Relaxed structures: Sn2Pb3SeTe4

In Sn2Pb3SeTe4, a fraction x of the Pb atoms was replaced by Cd. Every composition used one cell of 20 atoms with 6 of these sites, and the atoms and the lattice relaxed.

Sn2CdPb2SeTe4 (Amm2), unstable to distortion according to a learned potential, relaxed in PBEsol (VASP):
{"group": "Amm2", "cell": {"a": 6.276, "b": 6.278, "c": 30.859}, "sites": [["Cd", "2a", 0, 0, 0.2015], ["Cd", "2b", 0.5, 0, 0.4999], ["Pb", "2a", 0, 0, 0.0013], ["Pb", "2a", 0, 0, 0.7971], ["Pb", "2b", 0.5, 0, 0.2985], ["Pb", "2b", 0.5, 0, 0.7017], ["Se", "2a", 0, 0, 0.4987], ["Se", "2b", 0.5, 0, 0.0011], ["Sn", "2a", 0, 0, 0.4066], ["Sn", "2a", 0, 0, 0.5941], ["Sn", "2b", 0.5, 0, 0.0946], ["Sn", "2b", 0.5, 0, 0.9077], ["Te", "2a", 0, 0, 0.1047], ["Te", "2a", 0, 0, 0.2976], ["Te", "2a", 0, 0, 0.6941], ["Te", "2a", 0, 0, 0.899], ["Te", "2b", 0.5, 0, 0.1969], ["Te", "2b", 0.5, 0, 0.4071], ["Te", "2b", 0.5, 0, 0.5923], ["Te", "2b", 0.5, 0, 0.8054]]}

Sn2Cd2PbSeTe4 (Cmmm), unstable to distortion according to a learned potential, relaxed in PBEsol (VASP):
{"group": "Cmmm", "cell": {"a": 6.194, "b": 30.357, "c": 6.194}, "sites": [["Cd", "2a", 0, 0, 0], ["Cd", "2c", 0, 0.5, 0.5], ["Cd", "4i", 0, 0.2003, 0], ["Pb", "4j", 0, 0.2977, 0.5], ["Se", "2b", 0, 0.5, 0], ["Se", "2d", 0, 0, 0.5], ["Sn", "4i", 0, 0.4064, 0], ["Sn", "4j", 0, 0.0924, 0.5], ["Te", "4i", 0, 0.0963, 0], ["Te", "4i", 0, 0.2999, 0], ["Te", "4j", 0, 0.1947, 0.5], ["Te", "4j", 0, 0.4062, 0.5]]}

Sn4Cd5PbSe2Te8 (Amm2), unstable to distortion according to a learned potential, relaxed in PBEsol (VASP):
{"group": "Amm2", "cell": {"a": 6.139, "b": 6.143, "c": 30.137}, "sites": [["Cd", "2a", 0, 0, 0.0005], ["Cd", "2a", 0, 0, 0.2011], ["Cd", "2a", 0, 0, 0.8], ["Cd", "2b", 0.5, 0, 0.2992], ["Cd", "2b", 0.5, 0, 0.4978], ["Pb", "2b", 0.5, 0, 0.7016], ["Se", "2a", 0, 0, 0.4994], ["Se", "2b", 0.5, 0, 0.0007], ["Sn", "2a", 0, 0, 0.4049], ["Sn", "2a", 0, 0, 0.5935], ["Sn", "2b", 0.5, 0, 0.0941], ["Sn", "2b", 0.5, 0, 0.9066], ["Te", "2a", 0, 0, 0.0978], ["Te", "2a", 0, 0, 0.3002], ["Te", "2a", 0, 0, 0.6995], ["Te", "2a", 0, 0, 0.9036], ["Te", "2b", 0.5, 0, 0.1997], ["Te", "2b", 0.5, 0, 0.4021], ["Te", "2b", 0.5, 0, 0.5934], ["Te", "2b", 0.5, 0, 0.8044]]}

Sn2Cd3SeTe4 (I4/mmm), relaxed in r2SCAN (VASP):
{"group": "I4/mmm", "cell": {"a": 4.361, "c": 30.27}, "sites": [["Cd", "2a", 0, 0, 0], ["Cd", "4e", 0, 0, 0.2014], ["Se", "2b", 0, 0, 0.5], ["Sn", "4e", 0, 0, 0.4056], ["Te", "4e", 0, 0, 0.0971], ["Te", "4e", 0, 0, 0.3006]]}

Sn2Cd3SeTe4 (started in I4/mmm), relaxed in PBEsol (VASP):
{"group": "Fmmm", "cell": {"a": 6.088, "b": 6.089, "c": 29.893}, "sites": [["Cd", "4a", 0, 0, 0], ["Cd", "8i", 0, 0, 0.2009], ["Se", "4b", 0, 0, 0.5], ["Sn", "8i", 0, 0, 0.405], ["Te", "8i", 0, 0, 0.0978], ["Te", "8i", 0, 0, 0.3005]]}
